Relaxed structures: BaFeNiP2O8

In BaFeNiP2O8, every Ni atom was replaced by Cr, Mn or Co. Each began in the structure of BaFeNiP2O8, and the atoms and the lattice relaxed within its symmetry.

BaFeNiP2O8 (R3), spin-polarized, relaxed in PBEsol (VASP):
{"group": "R3", "cell": {"a": 4.802, "c": 23.361}, "sites": [["Ba", "3a", 0, 0, 0.0019], ["Fe", "3a", 0, 0, 0.831], ["Ni", "3a", 0, 0, 0.1708], ["O", "3a", 0, 0, 0.3594], ["O", "3a", 0, 0, 0.6401], ["O", "9b", 0.0114, 0.3133, 0.5528], ["O", "9b", 0.0293, 0.6745, 0.113], ["P", "3a", 0, 0, 0.4247], ["P", "3a", 0, 0, 0.5749]]}

BaCrFeP2O8 (R3), spin-polarized, unstable to distortion according to a learned potential, relaxed in PBEsol (VASP):
{"group": "R3", "cell": {"a": 4.781, "c": 23.46}, "sites": [["Ba", "3a", 0, 0, 0.0006], ["Cr", "3a", 0, 0, 0.1681], ["Fe", "3a", 0, 0, 0.8314], ["O", "3a", 0, 0, 0.3604], ["O", "3a", 0, 0, 0.6397], ["O", "9b", 0.0274, 0.3543, 0.2195], ["O", "9b", 0.036, 0.6893, 0.1137], ["P", "3a", 0, 0, 0.4254], ["P", "3a", 0, 0, 0.5747]]}

BaMnFeP2O8 (R3), spin-polarized, not the ground state, relaxed in PBEsol (VASP):
{"group": "R3", "cell": {"a": 4.906, "c": 22.983}, "sites": [["Ba", "3a", 0, 0, 0.0002], ["Fe", "3a", 0, 0, 0.1714], ["Mn", "3a", 0, 0, 0.8281], ["O", "3a", 0, 0, 0.3569], ["O", "3a", 0, 0, 0.6432], ["O", "9b", 0.0069, 0.7019, 0.5544], ["O", "9b", 0.0448, 0.354, 0.1123], ["P", "3a", 0, 0, 0.423], ["P", "3a", 0, 0, 0.577]]}

BaFeCoP2O8 (R3), spin-polarized, relaxed in PBEsol (VASP):
{"group": "R3", "cell": {"a": 4.769, "c": 23.628}, "sites": [["Ba", "3a", 0, 0, 0], ["Co", "3a", 0, 0, 0.1683], ["Fe", "3a", 0, 0, 0.8316], ["O", "3a", 0, 0, 0.3604], ["O", "3a", 0, 0, 0.6397], ["O", "9b", 0.0091, 0.3136, 0.5534], ["O", "9b", 0.0283, 0.6747, 0.1133], ["P", "3a", 0, 0, 0.4249], ["P", "3a", 0, 0, 0.5751]]}
